Relaxed structures: AlB2N3

The amount of Zn in AlB2N3 was varied, by putting it in place of one Al atom in cells of 48 and 24 atoms. In each cell the atoms and the lattice relaxed.

AlB2N3 (P63mc), relaxed in LDA (ABINIT):
{"group": "P6_3mc", "cell": {"a": 2.718, "c": 13.502}, "sites": [["Al", "2b", "1/3", "2/3", 0.501], ["B", "2b", "1/3", "2/3", 0.1701], ["B", "2b", "1/3", "2/3", 0.8239], ["N", "2b", "1/3", "2/3", 0.0582], ["N", "2b", "1/3", "2/3", 0.3624], ["N", "2b", "1/3", "2/3", 0.7094]]}

AlB2N3 (P63mc), relaxed in MS0 (VASP):
{"group": "P6_3mc", "cell": {"a": 2.744, "c": 13.587}, "sites": [["Al", "2b", "1/3", "2/3", 0.5014], ["B", "2b", "1/3", "2/3", 0.17], ["B", "2b", "1/3", "2/3", 0.8237], ["N", "2b", "1/3", "2/3", 0.0579], ["N", "2b", "1/3", "2/3", 0.3626], ["N", "2b", "1/3", "2/3", 0.7094]]}

AlB2N3 (P63mc), relaxed in r2SCAN+rVV10 (our DFT code):
{"group": "P6_3mc", "cell": {"a": 2.743, "c": 13.579}, "sites": [["Al", "2b", "1/3", "2/3", 0.5014], ["B", "2b", "1/3", "2/3", 0.1698], ["B", "2b", "1/3", "2/3", 0.8237], ["N", "2b", "1/3", "2/3", 0.0579], ["N", "2b", "1/3", "2/3", 0.3628], ["N", "2b", "1/3", "2/3", 0.7094]]}

AlB2N3 (P63mc), relaxed in HSEsol (our DFT code):
{"group": "P6_3mc", "cell": {"a": 2.724, "c": 13.519}, "sites": [["Al", "2b", "1/3", "2/3", 0.5012], ["B", "2b", "1/3", "2/3", 0.1702], ["B", "2b", "1/3", "2/3", 0.8237], ["N", "2b", "1/3", "2/3", 0.0582], ["N", "2b", "1/3", "2/3", 0.3623], ["N", "2b", "1/3", "2/3", 0.7094]]}

Zn substituting for Al in AlB2N3 (P63mc), 12.5% Zn, spin-polarized, relaxed in r2SCAN (our DFT code):
{"group": "P3m1", "cell": {"a": 5.472, "c": 13.701}, "sites": [["Al", "1c", "2/3", "1/3", 0.0017], ["Al", "3d", 0.1667, 0.3334, 0.0015], ["Al", "3d", 0.5007, 0.0015, 0.5004], ["B", "1a", 0, 0, 0.1686], ["B", "1a", 0, 0, 0.8249], ["B", "1c", "2/3", "1/3", 0.323], ["B", "1c", "2/3", "1/3", 0.6713], ["B", "3d", 0.0009, 0.5004, 0.1689], ["B", "3d", 0.1654, 0.3308, 0.3212], ["B", "3d", 0.1672, 0.3344, 0.6718], ["B", "3d", 0.5004, 0.0008, 0.8251], ["N", "1a", 0, 0, 0.0576], ["N", "1a", 0, 0, 0.3542], ["N", "1a", 0, 0, 0.7111], ["N", "1c", "2/3", "1/3", 0.2089], ["N", "1c", "2/3", "1/3", 0.5595], ["N", "1c", "2/3", "1/3", 0.864], ["N", "3d", 0.1666, 0.3331, 0.8637], ["N", "3d", 0.1676, 0.3351, 0.2077], ["N", "3d", 0.1705, 0.3411, 0.5627], ["N", "3d", 0.5, 0.0001, 0.3619], ["N", "3d", 0.5001, 0.0001, 0.0576], ["N", "3d", 0.5006, 0.0012, 0.7119], ["Zn", "1a", 0, 0, 0.4922]]}

Zn substituting for Al in AlB2N3 (P63mc), 12.5% Zn, spin-polarized, relaxed in PBEsol (our DFT code):
{"group": "P3m1", "cell": {"a": 5.455, "c": 13.733}, "sites": [["Al", "1c", "2/3", "1/3", 0.0012], ["Al", "3d", 0.1667, 0.3334, 0.0011], ["Al", "3d", 0.5006, 0.0012, 0.4997], ["B", "1a", 0, 0, 0.1692], ["B", "1a", 0, 0, 0.8249], ["B", "1c", "2/3", "1/3", 0.3228], ["B", "1c", "2/3", "1/3", 0.6717], ["B", "3d", 0.0008, 0.5004, 0.1694], ["B", "3d", 0.1656, 0.3311, 0.3212], ["B", "3d", 0.1671, 0.3342, 0.6723], ["B", "3d", 0.5004, 0.0008, 0.825], ["N", "1a", 0, 0, 0.0584], ["N", "1a", 0, 0, 0.3541], ["N", "1a", 0, 0, 0.7111], ["N", "1c", "2/3", "1/3", 0.2089], ["N", "1c", "2/3", "1/3", 0.5603], ["N", "1c", "2/3", "1/3", 0.8633], ["N", "3d", 0.0002, 0.5001, 0.361], ["N", "3d", 0.1666, 0.3332, 0.8629], ["N", "3d", 0.1675, 0.335, 0.2078], ["N", "3d", 0.1701, 0.3402, 0.5633], ["N", "3d", 0.5001, 0.0001, 0.0585], ["N", "3d", 0.5006, 0.0012, 0.7118], ["Zn", "1a", 0, 0, 0.4919]]}

Zn substituting for Al in AlB2N3 (P63mc), 12.5% Zn, spin-polarized, relaxed in LDA (VASP):
{"group": "P3m1", "cell": {"a": 5.423, "c": 13.658}, "sites": [["Al", "1c", "2/3", "1/3", 0.0011], ["Al", "3d", 0.1667, 0.3334, 0.0009], ["Al", "3d", 0.5006, 0.0012, 0.4995], ["B", "1a", 0, 0, 0.1692], ["B", "1a", 0, 0, 0.8249], ["B", "1c", "2/3", "1/3", 0.3229], ["B", "1c", "2/3", "1/3", 0.6717], ["B", "3d", 0.0007, 0.5004, 0.1694], ["B", "3d", 0.1656, 0.3312, 0.3213], ["B", "3d", 0.1671, 0.3341, 0.6723], ["B", "3d", 0.5004, 0.0007, 0.8251], ["N", "1a", 0, 0, 0.0585], ["N", "1a", 0, 0, 0.3541], ["N", "1a", 0, 0, 0.7112], ["N", "1c", "2/3", "1/3", 0.2089], ["N", "1c", "2/3", "1/3", 0.5604], ["N", "1c", "2/3", "1/3", 0.8632], ["N", "3d", 0.0002, 0.5001, 0.361], ["N", "3d", 0.1666, 0.3332, 0.8629], ["N", "3d", 0.1675, 0.3349, 0.2078], ["N", "3d", 0.17, 0.3401, 0.5634], ["N", "3d", 0.5001, 0.0001, 0.0585], ["N", "3d", 0.5006, 0.0012, 0.7119], ["Zn", "1a", 0, 0, 0.4919]]}

Zn substituting for Al in AlB2N3 (P63mc), 12.5% Zn, spin-polarized, relaxed in MS0 (VASP) (doubtful):
{"group": "P3m1", "cell": {"a": 5.464, "c": 13.703}, "sites": [["Al", "1c", "2/3", "1/3", 0.0015], ["Al", "3d", 0.1667, 0.3334, 0.0014], ["Al", "3d", 0.5011, 0.0022, 0.5004], ["B", "1a", 0, 0, 0.1688], ["B", "1a", 0, 0, 0.825], ["B", "1c", "2/3", "1/3", 0.3229], ["B", "1c", "2/3", "1/3", 0.6715], ["B", "3d", 0.0009, 0.5004, 0.1691], ["B", "3d", 0.1657, 0.3314, 0.3211], ["B", "3d", 0.1671, 0.3343, 0.6726], ["B", "3d", 0.5004, 0.0008, 0.8252], ["N", "1a", 0, 0, 0.0576], ["N", "1a", 0, 0, 0.3537], ["N", "1a", 0, 0, 0.711], ["N", "1c", "2/3", "1/3", 0.2088], ["N", "1c", "2/3", "1/3", 0.5593], ["N", "1c", "2/3", "1/3", 0.8638], ["N", "3d", 0.0001, 0.5001, 0.3616], ["N", "3d", 0.1666, 0.3331, 0.8635], ["N", "3d", 0.1676, 0.3352, 0.2076], ["N", "3d", 0.1706, 0.3412, 0.5629], ["N", "3d", 0.5001, 0.0001, 0.0576], ["N", "3d", 0.5005, 0.001, 0.7118], ["Zn", "1a", 0, 0, 0.4912]]}

Zn substituting for Al in AlB2N3 (P63mc), 12.5% Zn, spin-polarized, relaxed in r2SCAN+rVV10 (our DFT code):
{"group": "P3m1", "cell": {"a": 5.464, "c": 13.693}, "sites": [["Al", "1c", "2/3", "1/3", 0.0016], ["Al", "3d", 0.1667, 0.3334, 0.0015], ["Al", "3d", 0.5007, 0.0014, 0.5002], ["B", "1a", 0, 0, 0.1686], ["B", "1a", 0, 0, 0.825], ["B", "1c", "2/3", "1/3", 0.323], ["B", "1c", "2/3", "1/3", 0.6713], ["B", "3d", 0.0009, 0.5004, 0.169], ["B", "3d", 0.1654, 0.3308, 0.3213], ["B", "3d", 0.1672, 0.3343, 0.6718], ["B", "3d", 0.5004, 0.0008, 0.8251], ["N", "1a", 0, 0, 0.0576], ["N", "1a", 0, 0, 0.3543], ["N", "1a", 0, 0, 0.7111], ["N", "1c", "2/3", "1/3", 0.2089], ["N", "1c", "2/3", "1/3", 0.5595], ["N", "1c", "2/3", "1/3", 0.864], ["N", "3d", 0.1666, 0.3331, 0.8636], ["N", "3d", 0.1676, 0.3351, 0.2077], ["N", "3d", 0.1705, 0.341, 0.5627], ["N", "3d", 0.5, 0, 0.3618], ["N", "3d", 0.5001, 0.0001, 0.0577], ["N", "3d", 0.5006, 0.0012, 0.7119], ["Zn", "1a", 0, 0, 0.4923]]}

Zn substituting for Al in AlB2N3 (P63mc), 25% Zn, relaxed in r2SCAN (our DFT code):
24
Lattice="2.7256 0 0 -1.3628 2.3605 0 0 0 27.6113" pbc="T T T"
N 0 1.574 0.697
B 0 1.574 2.226
N 1.363 0.787 2.757
B 1.363 0.787 4.33
N 0 1.574 4.831
Zn 0 1.574 6.765
N 1.363 0.787 7.907
B 1.363 0.787 9.393
N 0 1.574 9.948
B 0 1.574 11.503
N 1.363 0.787 12.033
Al 1.363 0.787 13.922
N 0 1.574 14.694
B 0 1.574 16.218
N 1.363 0.787 16.754
B 1.363 0.787 18.311
N 0 1.574 18.839
Al 0 1.574 20.728
N 1.363 0.787 21.5
B 1.363 0.787 23.024
N 0 1.574 23.56
B 0 1.574 25.117
N 1.363 0.787 25.645
Al 1.363 0.787 27.534

Zn substituting for Al in AlB2N3 (P63mc), 25% Zn, relaxed in PBEsol (our DFT code):
24
Lattice="2.7177 0 0 -1.3588 2.3536 0 0 0 27.6618" pbc="T T T"
N 0 1.569 0.716
B 0 1.569 2.246
N 1.359 0.785 2.771
B 1.359 0.785 4.346
N 0 1.569 4.839
Zn 0 1.569 6.772
N 1.359 0.785 7.92
B 1.359 0.785 9.41
N 0 1.569 9.959
B 0 1.569 11.516
N 1.359 0.785 12.038
Al 1.359 0.785 13.935
N 0 1.569 14.728
B 0 1.569 16.251
N 1.359 0.785 16.783
B 1.359 0.785 18.341
N 0 1.569 18.862
Al 0 1.569 20.759
N 1.359 0.785 21.551
B 1.359 0.785 23.074
N 0 1.569 23.606
B 0 1.569 25.165
N 1.359 0.785 25.685
Al 1.359 0.785 27.582

Zn substituting for Al in AlB2N3 (P63mc), 25% Zn, relaxed in LDA (VASP):
24
Lattice="2.7017 0 0 -1.3508 2.3397 0 0 0 27.5045" pbc="T T T"
N 0 1.56 0.715
B 0 1.56 2.236
N 1.351 0.78 2.758
B 1.351 0.78 4.326
N 0 1.56 4.815
Zn 0 1.56 6.735
N 1.351 0.78 7.872
B 1.351 0.78 9.355
N 0 1.56 9.9
B 0 1.56 11.449
N 1.351 0.78 11.967
Al 1.351 0.78 13.852
N 0 1.56 14.643
B 0 1.56 16.157
N 1.351 0.78 16.686
B 1.351 0.78 18.237
N 0 1.56 18.754
Al 0 1.56 20.638
N 1.351 0.78 21.43
B 1.351 0.78 22.943
N 0 1.56 23.473
B 0 1.56 25.023
N 1.351 0.78 25.54
Al 1.351 0.78 27.425

Zn substituting for Al in AlB2N3 (P63mc), 25% Zn, relaxed in MS0 (VASP):
24
Lattice="2.722 0 0 -1.361 2.3573 0 0 0 27.6043" pbc="T T T"
N 0 1.572 0.699
B 0 1.572 2.23
N 1.361 0.786 2.757
B 1.361 0.786 4.328
N 0 1.572 4.825
Zn 0 1.572 6.755
N 1.361 0.786 7.899
B 1.361 0.786 9.391
N 0 1.572 9.94
B 0 1.572 11.497
N 1.361 0.786 12.024
Al 1.361 0.786 13.916
N 0 1.572 14.689
B 0 1.572 16.217
N 1.361 0.786 16.749
B 1.361 0.786 18.308
N 0 1.572 18.834
Al 0 1.572 20.725
N 1.361 0.786 21.498
B 1.361 0.786 23.026
N 0 1.572 23.558
B 0 1.572 25.116
N 1.361 0.786 25.641
Al 1.361 0.786 27.53

Zn substituting for Al in AlB2N3 (P63mc), 25% Zn, relaxed in r2SCAN+rVV10 (our DFT code):
24
Lattice="2.7218 0 0 -1.3609 2.3572 0 0 0 27.5918" pbc="T T T"
N 0 1.571 0.698
B 0 1.571 2.226
N 1.361 0.786 2.757
B 1.361 0.786 4.329
N 0 1.571 4.829
Zn 0 1.571 6.76
N 1.361 0.786 7.899
B 1.361 0.786 9.386
N 0 1.571 9.94
B 0 1.571 11.494
N 1.361 0.786 12.023
Al 1.361 0.786 13.91
N 0 1.571 14.683
B 0 1.571 16.206
N 1.361 0.786 16.742
B 1.361 0.786 18.298
N 0 1.571 18.825
Al 0 1.571 20.712
N 1.361 0.786 21.485
B 1.361 0.786 23.009
N 0 1.571 23.544
B 0 1.571 25.101
N 1.361 0.786 25.628
Al 1.361 0.786 27.515
